Crystal record: RuIrO4 (P-421m)

The starting structure is that of IrO2 (P4_2/mnm), with 1/2 of the Ir replaced by Ru in one ordered arrangement.

Method
The geometry is from r2SCAN (VASP, 520 eV cutoff) under symmetry constraints. Values from the machine-learned potential MACE-MPA-0 follow a separate relaxation.

Computing times, on virtual CPUs of a shared AMD EPYC server
Method | k-points | One run
r2SCAN (VASP) | 7×7×5 | not given
r2SCAN (GPAW) | 7×7×5 | 2.9 min on 8 CPUs
r2SCAN (VASP, second run) | 7×7×5 | not given
MACE-MPA-0 | n/a | under 1 s on 1 CPU
One run is the wall time to compute the 12-atom cell from scratch, at fixed geometry with those k-points, plus any analysis of its bands, orbitals and charges, which differs between methods.

The density of states is a broadened average over interpolated bands, and can be 20% or more from the value at the Fermi level itself.

Structure
The crystal is tetragonal (P-421m). Its primitive cell in extended XYZ format, in Å:
12
Lattice="4.4932 0 0 0 4.4932 0 0 0 6.2945" pbc="T T T"
O 0.872 3.118 5.52
O 1.375 0.872 0.775
O 3.621 1.375 5.52
O 3.118 3.621 0.775
O 0.86 3.107 2.348
O 1.386 0.86 3.946
O 3.633 1.386 2.348
O 3.107 3.633 3.946
Ru 0 2.247 0.784
Ru 2.247 0 5.511
Ir 0 2.247 3.939
Ir 2.247 0 2.356

Properties
Property | Method and value
Formation energy (eV/atom) | r2SCAN gives −1.094, MACE-MPA-0 gives −1.056
Volume per atom (Å³) | r2SCAN gives 10.59, MACE-MPA-0 gives 11.03
Bulk modulus (GPa) | MACE-MPA-0 gives 247
Density of states within 0.4 eV of E_F (states/eV per atom) | r2SCAN gives 0.46

It has no band gap in r2SCAN, and the states at the Fermi level are mainly Ru d, O p and Ir d. Local-orbital LDA in the program SIESTA disagrees on the formation energy, giving −1.403 eV/atom.

Stability
At 0 K, MACE-MPA-0 finds no imaginary vibration in a supercell of 48 atoms.